Relaxed structures: RhCuAl4

A uniaxial stress strained RhCuAl4 along [001]. Positive strain is tensile. The atoms and the rest of the lattice relaxed, so that the only stress is the imposed one.

RhCuAl4 (I422), +1.2% uniaxial strain along [001], relaxed in PBEsol (GPAW):
{"group": "I422", "cell": {"a": 5.971, "c": 5.064}, "sites": [["Al", "8j", 0.1655, 0.3345, 0.25], ["Cu", "2b", 0, 0, 0.5], ["Rh", "2a", 0, 0, 0]]}

RhCuAl4 (I422), +2.4% uniaxial strain along [001], relaxed in PBEsol (GPAW):
{"group": "I422", "cell": {"a": 5.953, "c": 5.124}, "sites": [["Al", "8j", 0.1669, 0.3331, 0.25], ["Cu", "2b", 0, 0, 0.5], ["Rh", "2a", 0, 0, 0]]}

RhCuAl4 (I422), +3.6% uniaxial strain along [001], relaxed in PBEsol (GPAW):
{"group": "I422", "cell": {"a": 5.934, "c": 5.184}, "sites": [["Al", "8j", 0.1684, 0.3316, 0.25], ["Cu", "2b", 0, 0, 0.5], ["Rh", "2a", 0, 0, 0]]}

RhCuAl4 (I422), +3.6% uniaxial strain along [001], other dimensions held, relaxed in PBEsol (GPAW):
{"group": "I422", "cell": {"a": 5.991, "c": 5.184}, "sites": [["Al", "8j", 0.1689, 0.3311, 0.25], ["Cu", "2b", 0, 0, 0.5], ["Rh", "2a", 0, 0, 0]]}
